Relaxed structures: Ba4SbNbS8

A uniaxial stress strained Ba4SbNbS8 along [010]. Positive strain is tensile. Indices refer to the conventional cell of the ordered crystal (C2/m). The atoms and the rest of the lattice relaxed, so that the only stress is the imposed one.

Ba4SbNbS8 (C2/m), -2.4% uniaxial strain along [010], relaxed in PBE (doubtful: the k-mesh, or the interpolation on it, may be too coarse):
{"group": "C2/m", "cell": {"a": 16.688, "b": 4.844, "c": 10.086, "beta": 107.7}, "sites": [["Ba", "4i", 0.1398, 0.5, 0.3247], ["Ba", "4i", 0.1425, 0.5, 0.8154], ["Nb", "2a", 0, 0, 0], ["S", "2b", 0, 0.5, 0], ["S", "2d", 0, 0.5, 0.5], ["S", "4i", 0.0035, 0, 0.2435], ["S", "4i", 0.1575, 0, 0.0726], ["S", "4i", 0.1703, 0, 0.5946], ["Sb", "2c", 0, 0, 0.5]]}

Ba4SbNbS8 (C2/m), -1.2% uniaxial strain along [010], relaxed in PBE (doubtful: the k-mesh, or the interpolation on it, may be too coarse):
{"group": "C2/m", "cell": {"a": 16.64, "b": 4.903, "c": 10.065, "beta": 107.74}, "sites": [["Ba", "4i", 0.1396, 0.5, 0.3237], ["Ba", "4i", 0.142, 0.5, 0.816], ["Nb", "2a", 0, 0, 0], ["S", "2b", 0, 0.5, 0], ["S", "2d", 0, 0.5, 0.5], ["S", "4i", 0.0055, 0, 0.2444], ["S", "4i", 0.1575, 0, 0.0701], ["S", "4i", 0.1704, 0, 0.5971], ["Sb", "2c", 0, 0, 0.5]]}

Ba4SbNbS8 (C2/m), +1.2% uniaxial strain along [010], relaxed in PBE (doubtful: the k-mesh, or the interpolation on it, may be too coarse):
{"group": "C2/m", "cell": {"a": 16.552, "b": 5.022, "c": 10.024, "beta": 107.85}, "sites": [["Ba", "4i", 0.1393, 0.5, 0.3213], ["Ba", "4i", 0.1412, 0.5, 0.8173], ["Nb", "2a", 0, 0, 0], ["S", "2b", 0, 0.5, 0], ["S", "2d", 0, 0.5, 0.5], ["S", "4i", 0.0126, 0, 0.2477], ["S", "4i", 0.1571, 0, 0.0617], ["S", "4i", 0.1706, 0, 0.6056], ["Sb", "2c", 0, 0, 0.5]]}

Ba4SbNbS8 (C2/m), +2.4% uniaxial strain along [010], relaxed in PBE (doubtful):
{"group": "C2/m", "cell": {"a": 16.513, "b": 5.082, "c": 10.001, "beta": 107.91}, "sites": [["Ba", "4i", 0.1392, 0.5, 0.3203], ["Ba", "4i", 0.1411, 0.5, 0.8178], ["Nb", "2a", 0, 0, 0], ["S", "2b", 0, 0.5, 0], ["S", "2d", 0, 0.5, 0.5], ["S", "4i", 0.0169, 0, 0.2496], ["S", "4i", 0.1567, 0, 0.0566], ["S", "4i", 0.1707, 0, 0.6108], ["Sb", "2c", 0, 0, 0.5]]}

Ba4SbNbS8 (C2/m), +2.4% uniaxial strain along [010], other dimensions held, relaxed in PBE (doubtful: the k-mesh, or the interpolation on it, may be too coarse):
{"group": "C2/m", "cell": {"a": 16.596, "b": 5.082, "c": 10.044, "beta": 107.79}, "sites": [["Ba", "4i", 0.1392, 0.5, 0.3201], ["Ba", "4i", 0.141, 0.5, 0.8171], ["Nb", "2a", 0, 0, 0], ["S", "2b", 0, 0.5, 0], ["S", "2d", 0, 0.5, 0.5], ["S", "4i", 0.0166, 0, 0.2493], ["S", "4i", 0.1561, 0, 0.0562], ["S", "4i", 0.1705, 0, 0.6102], ["Sb", "2c", 0, 0, 0.5]]}
